Relaxed structures: HfPt3Se5Te3

One point defect at a time was put into HfPt3Se5Te3: Se vacancy (site 2 of 5); Te vacancy (site 2 of 3); Pt vacancy (site 3 of 3). The perfect cell has 36 atoms. Its lattice was held, and the atoms relaxed.

HfPt3Se5Te3 (P3m1), relaxed in r2SCAN+D3(BJ):
{"group": "P3m1", "cell": {"a": 3.818, "c": 22.348}, "sites": [["Hf", "1a", 0, 0, 0.7481], ["Pt", "1a", 0, 0, 0.0163], ["Pt", "1a", 0, 0, 0.2578], ["Pt", "1a", 0, 0, 0.4798], ["Se", "1b", "1/3", "2/3", 0.072], ["Se", "1b", "1/3", "2/3", 0.3159], ["Se", "1b", "1/3", "2/3", 0.5359], ["Se", "1c", "2/3", "1/3", 0.4241], ["Se", "1c", "2/3", "1/3", 0.9599], ["Te", "1b", "1/3", "2/3", 0.8291], ["Te", "1c", "2/3", "1/3", 0.194], ["Te", "1c", "2/3", "1/3", 0.6672]]}

HfPt3Se5Te3 (P3m1), relaxed in rVV10:
{"group": "P3m1", "cell": {"a": 3.9, "c": 22.386}, "sites": [["Hf", "1a", 0, 0, 0.7483], ["Pt", "1a", 0, 0, 0.0153], ["Pt", "1a", 0, 0, 0.2569], ["Pt", "1a", 0, 0, 0.4814], ["Se", "1b", "1/3", "2/3", 0.0723], ["Se", "1b", "1/3", "2/3", 0.3163], ["Se", "1b", "1/3", "2/3", 0.5386], ["Se", "1c", "2/3", "1/3", 0.4244], ["Se", "1c", "2/3", "1/3", 0.9578], ["Te", "1b", "1/3", "2/3", 0.8299], ["Te", "1c", "2/3", "1/3", 0.1919], ["Te", "1c", "2/3", "1/3", 0.6668]]}

A neutral Se vacancy (site 2 of 5) in HfPt3Se5Te3 (P3m1), 36-atom cell, relaxed in r2SCAN+D3(BJ):
{"group": "P31m", "cell": {"a": 6.613, "c": 22.348}, "sites": [["Hf", "3c", 0, 0.3337, 0.7449], ["Pt", "3c", 0, 0.3336, 0.4789], ["Pt", "3c", 0, 0.3339, 0.0159], ["Pt", "3c", 0, 0.335, 0.2608], ["Se", "1a", 0, 0, 0.072], ["Se", "1a", 0, 0, 0.3219], ["Se", "2b", "1/3", "2/3", 0.0716], ["Se", "2b", "1/3", "2/3", 0.3182], ["Se", "2b", "1/3", "2/3", 0.5344], ["Se", "3c", 0, 0.667, 0.9595], ["Se", "3c", 0, 0.6838, 0.4262], ["Te", "1a", 0, 0, 0.826], ["Te", "2b", "1/3", "2/3", 0.826], ["Te", "3c", 0, 0.6674, 0.6638], ["Te", "3c", 0, 0.6687, 0.197]]}

A neutral Se vacancy (site 2 of 5) in HfPt3Se5Te3 (P3m1), 36-atom cell, relaxed in rVV10:
{"group": "P31m", "cell": {"a": 6.754, "c": 22.386}, "sites": [["Hf", "3c", 0, 0.3338, 0.746], ["Pt", "3c", 0, 0.3328, 0.4808], ["Pt", "3c", 0, 0.3341, 0.0153], ["Pt", "3c", 0, 0.3356, 0.2588], ["Se", "1a", 0, 0, 0.0728], ["Se", "1a", 0, 0, 0.3218], ["Se", "2b", "1/3", "2/3", 0.0723], ["Se", "2b", "1/3", "2/3", 0.3177], ["Se", "2b", "1/3", "2/3", 0.5371], ["Se", "3c", 0, 0.6673, 0.9577], ["Se", "3c", 0, 0.6852, 0.4266], ["Te", "1a", 0, 0, 0.8277], ["Te", "2b", "1/3", "2/3", 0.8277], ["Te", "3c", 0, 0.6674, 0.6642], ["Te", "3c", 0, 0.6696, 0.1937]]}

A neutral Te vacancy (site 2 of 3) in HfPt3Se5Te3 (P3m1), 36-atom cell, relaxed in r2SCAN+D3(BJ):
{"group": "P31m", "cell": {"a": 6.613, "c": 22.348}, "sites": [["Hf", "3c", 0, 0.6253, 0.751], ["Pt", "3c", 0, 0.6661, 0.4787], ["Pt", "3c", 0, 0.6665, 0.0176], ["Pt", "3c", 0, 0.6666, 0.2572], ["Se", "1a", 0, 0, 0.4233], ["Se", "1a", 0, 0, 0.9615], ["Se", "2b", "1/3", "2/3", 0.4229], ["Se", "2b", "1/3", "2/3", 0.9609], ["Se", "3c", 0, 0.3312, 0.5351], ["Se", "3c", 0, 0.333, 0.0732], ["Se", "3c", 0, 0.3332, 0.3153], ["Te", "1a", 0, 0, 0.1935], ["Te", "2b", "1/3", "2/3", 0.1934], ["Te", "2b", "1/3", "2/3", 0.6646], ["Te", "3c", 0, 0.313, 0.829]]}

A neutral Te vacancy (site 2 of 3) in HfPt3Se5Te3 (P3m1), 36-atom cell, relaxed in rVV10:
{"group": "P31m", "cell": {"a": 6.754, "c": 22.386}, "sites": [["Hf", "3c", 0, 0.6231, 0.7504], ["Pt", "3c", 0, 0.6659, 0.4805], ["Pt", "3c", 0, 0.6664, 0.0166], ["Pt", "3c", 0, 0.6665, 0.257], ["Se", "1a", 0, 0, 0.4238], ["Se", "1a", 0, 0, 0.9595], ["Se", "2b", "1/3", "2/3", 0.4234], ["Se", "2b", "1/3", "2/3", 0.9587], ["Se", "3c", 0, 0.3304, 0.538], ["Se", "3c", 0, 0.333, 0.0735], ["Se", "3c", 0, 0.3331, 0.3163], ["Te", "1a", 0, 0, 0.192], ["Te", "2b", "1/3", "2/3", 0.1919], ["Te", "2b", "1/3", "2/3", 0.6632], ["Te", "3c", 0, 0.3117, 0.829]]}

A neutral Pt vacancy (site 3 of 3) in HfPt3Se5Te3 (P3m1), 36-atom cell, relaxed in r2SCAN+D3(BJ):
{"group": "P31m", "cell": {"a": 6.613, "c": 22.348}, "sites": [["Hf", "1a", 0, 0, 0.7479], ["Hf", "2b", "1/3", "2/3", 0.7479], ["Pt", "1a", 0, 0, 0.0242], ["Pt", "1a", 0, 0, 0.4734], ["Pt", "2b", "1/3", "2/3", 0.0242], ["Pt", "2b", "1/3", "2/3", 0.2569], ["Pt", "2b", "1/3", "2/3", 0.4723], ["Se", "3c", 0, 0.3322, 0.9681], ["Se", "3c", 0, 0.3348, 0.4162], ["Se", "3c", 0, 0.6433, 0.3162], ["Se", "3c", 0, 0.6631, 0.0807], ["Se", "3c", 0, 0.666, 0.5283], ["Te", "3c", 0, 0.3234, 0.1931], ["Te", "3c", 0, 0.3332, 0.6666], ["Te", "3c", 0, 0.6668, 0.8292]]}

A neutral Pt vacancy (site 3 of 3) in HfPt3Se5Te3 (P3m1), 36-atom cell, relaxed in rVV10:
{"group": "P31m", "cell": {"a": 6.754, "c": 22.386}, "sites": [["Hf", "1a", 0, 0, 0.7481], ["Hf", "2b", "1/3", "2/3", 0.7482], ["Pt", "1a", 0, 0, 0.0192], ["Pt", "1a", 0, 0, 0.478], ["Pt", "2b", "1/3", "2/3", 0.0192], ["Pt", "2b", "1/3", "2/3", 0.2569], ["Pt", "2b", "1/3", "2/3", 0.4772], ["Se", "3c", 0, 0.3322, 0.9621], ["Se", "3c", 0, 0.3352, 0.4196], ["Se", "3c", 0, 0.6432, 0.3175], ["Se", "3c", 0, 0.663, 0.0771], ["Se", "3c", 0, 0.6664, 0.534], ["Te", "3c", 0, 0.3231, 0.1917], ["Te", "3c", 0, 0.3331, 0.6663], ["Te", "3c", 0, 0.6669, 0.83]]}
